Tetragonal Co2NiFe from first principles

This crystal was modelled from Ni3Fe (Pm-3m) by replacing 66.7% of the Ni by Co in an ordered pattern.

Structure relaxed by PBE in a DFT program. Relaxed separately: the machine-learned potential PET-OMat-S.

Computing times, on virtual CPUs of a shared Intel Xeon (Granite Rapids) server
Method | k-points | One run
PBE | 10×10×10 | 2.1 min on 1 CPU
PET-OMat-S | n/a | under 1 s on 1 CPU
One run is the wall time to compute the 4-atom cell from scratch, at fixed geometry with those k-points, plus any analysis of its bands, orbitals and charges, which differs between methods.

The density of states is a broadened average over interpolated bands, and can be 20% or more from the value at the Fermi level itself. Bulk Co2NiFe was computed with parallel spins. At its relaxed geometry under PBE, the lower of two antiparallel starts ends about 125 meV per magnetic atom higher, and no other order was tried.

Property | PBE | PET-OMat-S
Formation energy (eV/atom) | −0.031 | −0.028
Spin moment per atom (μB) | 1.63 | n/a
Volume per atom (Å³) | 11.11 | 11.01
Bulk modulus (GPa) | 198 | 173
Density of states within 0.4 eV of E_F (states/eV per atom) | 0.96 | n/a
Shear modulus (GPa) | 93 | 83
Debye temperature from elasticity (K) | 487 | 459

It has no band gap in PBE, and the states at the Fermi level are mainly Co d. The force field EAM disagrees on the shear modulus, giving 57 GPa.

At 0 K, PBE finds no imaginary vibration at the zone centre. Its PBE energy of mixing from Ni3Fe and Co3Fe in the Pm-3m structure is −10 meV/atom.

The crystal is tetragonal (P4/mmm). Its primitive cell in POSCAR format:
Co2NiFe
1.0
-3.5309 0 0
0 -3.5643 0
0 0 3.5309
Fe Co Ni
1 2 1
Direct
0 0 0
0 0.5 0.5
0.5 0.5 0
0.5 0 0.5